Relaxed structures: HfMo2O8

Biaxial strain was applied to HfMo2O8 in the (0001) plane. Positive strain is tensile. Indices refer to the conventional cell of the ordered crystal (P-3m1). The atoms and the rest of the lattice relaxed, so that the only stress is the imposed one.

HfMo2O8 (P-3m1), relaxed in vdW-DF2 (VASP):
{"group": "P-3m1", "cell": {"a": 5.96, "c": 6.148}, "sites": [["Hf", "1a", 0, 0, 0], ["Mo", "2d", "1/3", "2/3", 0.2923], ["O", "2d", "1/3", "2/3", 0.5746], ["O", "6i", 0.1667, 0.3335, 0.1941]]}

HfMo2O8 (P-3m1), relaxed in vdW-DF (SIESTA) (doubtful: it relaxed to a cell whose proportions differ from the given one's by over 8%):
{"group": "P-3m1", "cell": {"a": 5.991, "c": 5.753}, "sites": [["Hf", "1a", 0, 0, 0], ["Mo", "2d", "1/3", "2/3", 0.3021], ["O", "2d", "1/3", "2/3", 0.6031], ["O", "6i", 0.1667, 0.3335, 0.2041]]}

HfMo2O8 (P-3m1), -1.2% biaxial strain in the (0001) plane, relaxed in HSE06+D3 (VASP) (doubtful: two programs disagree under rVV10):
{"group": "P-3m1", "cell": {"a": 5.755, "c": 6.256}, "sites": [["Hf", "1a", 0, 0, 0], ["Mo", "2d", "1/3", "2/3", 0.2884], ["O", "2d", "1/3", "2/3", 0.5584], ["O", "6i", 0.1664, 0.3328, 0.1909]]}

HfMo2O8 (P-3m1), -1.2% biaxial strain in the (0001) plane, relaxed in rVV10 (our DFT code) (doubtful: two programs disagree under rVV10):
{"group": "P-3m1", "cell": {"a": 5.867, "c": 5.978}, "sites": [["Hf", "1a", 0, 0, 0], ["Mo", "2d", "1/3", "2/3", 0.3028], ["O", "2d", "1/3", "2/3", 0.5912], ["O", "6i", 0.1661, 0.3322, 0.2022]]}

HfMo2O8 (P-3m1), -1.2% biaxial strain in the (0001) plane, relaxed in r2SCAN+D3(BJ) (our DFT code) (doubtful: two programs disagree under rVV10):
{"group": "P-3m1", "cell": {"a": 5.787, "c": 6.05}, "sites": [["Hf", "1a", 0, 0, 0], ["Mo", "2d", "1/3", "2/3", 0.2981], ["O", "2d", "1/3", "2/3", 0.5794], ["O", "6i", 0.1661, 0.3322, 0.1984]]}

HfMo2O8 (P-3m1), -1.2% biaxial strain in the (0001) plane, relaxed in vdW-DF2 (VASP):
{"group": "P-3m1", "cell": {"a": 5.889, "c": 6.301}, "sites": [["Hf", "1a", 0, 0, 0], ["Mo", "2d", "1/3", "2/3", 0.2929], ["O", "2d", "1/3", "2/3", 0.5687], ["O", "6i", 0.166, 0.332, 0.1935]]}

HfMo2O8 (P-3m1), -1.2% biaxial strain in the (0001) plane, relaxed in r2SCAN+rVV10 (VASP) (doubtful: it relaxed to a cell whose proportions differ from the given one's by over 8%):
{"group": "P-3m1", "cell": {"a": 5.805, "c": 5.819}, "sites": [["Hf", "1a", 0, 0, 0], ["Mo", "2d", "1/3", "2/3", 0.3037], ["O", "2d", "1/3", "2/3", 0.5959], ["O", "6i", 0.166, 0.332, 0.2032]]}

HfMo2O8 (P-3m1), -1.2% biaxial strain in the (0001) plane, relaxed in vdW-DF (SIESTA) (doubtful: it relaxed to a cell whose proportions differ from the given one's by over 8%):
{"group": "P-3m1", "cell": {"a": 5.919, "c": 5.948}, "sites": [["Hf", "1a", 0, 0, 0], ["Mo", "2d", "1/3", "2/3", 0.3008], ["O", "2d", "1/3", "2/3", 0.5923], ["O", "6i", 0.166, 0.332, 0.2018]]}

HfMo2O8 (P-3m1), -2.4% biaxial strain in the (0001) plane, relaxed in HSE06+D3 (VASP) (doubtful: two programs disagree under rVV10):
{"group": "P-3m1", "cell": {"a": 5.685, "c": 6.388}, "sites": [["Hf", "1a", 0, 0, 0], ["Mo", "2d", "1/3", "2/3", 0.29], ["O", "2d", "1/3", "2/3", 0.5547], ["O", "6i", 0.1656, 0.3312, 0.1911]]}

HfMo2O8 (P-3m1), -2.4% biaxial strain in the (0001) plane, relaxed in rVV10 (our DFT code) (doubtful: two programs disagree under rVV10):
{"group": "P-3m1", "cell": {"a": 5.796, "c": 6.165}, "sites": [["Hf", "1a", 0, 0, 0], ["Mo", "2d", "1/3", "2/3", 0.302], ["O", "2d", "1/3", "2/3", 0.582], ["O", "6i", 0.1653, 0.3307, 0.2005]]}

HfMo2O8 (P-3m1), -2.4% biaxial strain in the (0001) plane, relaxed in r2SCAN+D3(BJ) (our DFT code) (doubtful: two programs disagree under rVV10):
{"group": "P-3m1", "cell": {"a": 5.716, "c": 6.212}, "sites": [["Hf", "1a", 0, 0, 0], ["Mo", "2d", "1/3", "2/3", 0.2984], ["O", "2d", "1/3", "2/3", 0.5727], ["O", "6i", 0.1653, 0.3307, 0.1975]]}

HfMo2O8 (P-3m1), -2.4% biaxial strain in the (0001) plane, relaxed in vdW-DF2 (VASP):
{"group": "P-3m1", "cell": {"a": 5.818, "c": 6.45}, "sites": [["Hf", "1a", 0, 0, 0], ["Mo", "2d", "1/3", "2/3", 0.2937], ["O", "2d", "1/3", "2/3", 0.5635], ["O", "6i", 0.1652, 0.3305, 0.1931]]}

HfMo2O8 (P-3m1), -2.4% biaxial strain in the (0001) plane, relaxed in r2SCAN+rVV10 (VASP):
{"group": "P-3m1", "cell": {"a": 5.735, "c": 6.011}, "sites": [["Hf", "1a", 0, 0, 0], ["Mo", "2d", "1/3", "2/3", 0.3027], ["O", "2d", "1/3", "2/3", 0.586], ["O", "6i", 0.1653, 0.3306, 0.2011]]}

HfMo2O8 (P-3m1), -2.4% biaxial strain in the (0001) plane, relaxed in vdW-DF (SIESTA):
{"group": "P-3m1", "cell": {"a": 5.847, "c": 6.121}, "sites": [["Hf", "1a", 0, 0, 0], ["Mo", "2d", "1/3", "2/3", 0.3006], ["O", "2d", "1/3", "2/3", 0.5842], ["O", "6i", 0.1652, 0.3305, 0.2005]]}

HfMo2O8 (P-3m1), -3.6% biaxial strain in the (0001) plane, relaxed in HSE06+D3 (VASP) (doubtful: two programs disagree under rVV10):
{"group": "P-3m1", "cell": {"a": 5.615, "c": 6.512}, "sites": [["Hf", "1a", 0, 0, 0], ["Mo", "2d", "1/3", "2/3", 0.2917], ["O", "2d", "1/3", "2/3", 0.5518], ["O", "6i", 0.1648, 0.3296, 0.1915]]}

HfMo2O8 (P-3m1), -3.6% biaxial strain in the (0001) plane, relaxed in rVV10 (our DFT code) (doubtful: two programs disagree under rVV10):
{"group": "P-3m1", "cell": {"a": 5.725, "c": 6.327}, "sites": [["Hf", "1a", 0, 0, 0], ["Mo", "2d", "1/3", "2/3", 0.3022], ["O", "2d", "1/3", "2/3", 0.5754], ["O", "6i", 0.1646, 0.3292, 0.1996]]}

HfMo2O8 (P-3m1), -3.6% biaxial strain in the (0001) plane, relaxed in r2SCAN+D3(BJ) (our DFT code) (doubtful: two programs disagree under rVV10):
{"group": "P-3m1", "cell": {"a": 5.646, "c": 6.355}, "sites": [["Hf", "1a", 0, 0, 0], ["Mo", "2d", "1/3", "2/3", 0.2994], ["O", "2d", "1/3", "2/3", 0.568], ["O", "6i", 0.1646, 0.3291, 0.1972]]}

HfMo2O8 (P-3m1), -3.6% biaxial strain in the (0001) plane, relaxed in vdW-DF2 (VASP):
{"group": "P-3m1", "cell": {"a": 5.746, "c": 6.584}, "sites": [["Hf", "1a", 0, 0, 0], ["Mo", "2d", "1/3", "2/3", 0.2951], ["O", "2d", "1/3", "2/3", 0.5597], ["O", "6i", 0.1645, 0.329, 0.1931]]}

HfMo2O8 (P-3m1), -3.6% biaxial strain in the (0001) plane, relaxed in r2SCAN+rVV10 (VASP):
{"group": "P-3m1", "cell": {"a": 5.664, "c": 6.193}, "sites": [["Hf", "1a", 0, 0, 0], ["Mo", "2d", "1/3", "2/3", 0.3021], ["O", "2d", "1/3", "2/3", 0.5775], ["O", "6i", 0.1646, 0.3292, 0.1995]]}

HfMo2O8 (P-3m1), -3.6% biaxial strain in the (0001) plane, relaxed in vdW-DF (SIESTA):
{"group": "P-3m1", "cell": {"a": 5.776, "c": 6.292}, "sites": [["Hf", "1a", 0, 0, 0], ["Mo", "2d", "1/3", "2/3", 0.3004], ["O", "2d", "1/3", "2/3", 0.5767], ["O", "6i", 0.1645, 0.329, 0.1992]]}

HfMo2O8 (P-3m1), -3.6% biaxial strain in the (0001) plane, other dimensions held, relaxed in HSE06+D3 (VASP) (doubtful: two programs disagree under rVV10):
{"group": "P-3m1", "cell": {"a": 5.615, "c": 6.11}, "sites": [["Hf", "1a", 0, 0, 0], ["Mo", "2d", "1/3", "2/3", 0.3059], ["O", "2d", "1/3", "2/3", 0.5832], ["O", "6i", 0.1645, 0.329, 0.2026]]}

HfMo2O8 (P-3m1), -3.6% biaxial strain in the (0001) plane, other dimensions held, relaxed in rVV10 (our DFT code) (doubtful: it relaxed to a cell whose proportions differ from the given one's by over 8%):
{"group": "P-3m1", "cell": {"a": 5.725, "c": 5.752}, "sites": [["Hf", "1a", 0, 0, 0], ["Mo", "2d", "1/3", "2/3", 0.3241], ["O", "2d", "1/3", "2/3", 0.6245], ["O", "6i", 0.1638, 0.3277, 0.2179]]}

HfMo2O8 (P-3m1), -3.6% biaxial strain in the (0001) plane, other dimensions held, relaxed in r2SCAN+D3(BJ) (our DFT code) (doubtful: two programs disagree under rVV10):
{"group": "P-3m1", "cell": {"a": 5.646, "c": 5.858}, "sites": [["Hf", "1a", 0, 0, 0], ["Mo", "2d", "1/3", "2/3", 0.3177], ["O", "2d", "1/3", "2/3", 0.6089], ["O", "6i", 0.1639, 0.3279, 0.2124]]}

HfMo2O8 (P-3m1), -3.6% biaxial strain in the (0001) plane, other dimensions held, relaxed in vdW-DF2 (VASP):
{"group": "P-3m1", "cell": {"a": 5.746, "c": 6.143}, "sites": [["Hf", "1a", 0, 0, 0], ["Mo", "2d", "1/3", "2/3", 0.3103], ["O", "2d", "1/3", "2/3", 0.5938], ["O", "6i", 0.1641, 0.3282, 0.2052]]}

HfMo2O8 (P-3m1), -3.6% biaxial strain in the (0001) plane, other dimensions held, relaxed in r2SCAN+rVV10 (VASP) (doubtful: it relaxed to a cell whose proportions differ from the given one's by over 8%):
{"group": "P-3m1", "cell": {"a": 5.664, "c": 5.536}, "sites": [["Hf", "1a", 0, 0, 0], ["Mo", "2d", "1/3", "2/3", 0.3281], ["O", "2d", "1/3", "2/3", 0.6359], ["O", "6i", 0.1636, 0.3273, 0.2216]]}

HfMo2O8 (P-3m1), -3.6% biaxial strain in the (0001) plane, other dimensions held, relaxed in vdW-DF (SIESTA) (doubtful: it relaxed to a cell whose proportions differ from the given one's by over 8%):
{"group": "P-3m1", "cell": {"a": 5.776, "c": 5.752}, "sites": [["Hf", "1a", 0, 0, 0], ["Mo", "2d", "1/3", "2/3", 0.3209], ["O", "2d", "1/3", "2/3", 0.6225], ["O", "6i", 0.1638, 0.3276, 0.2164]]}
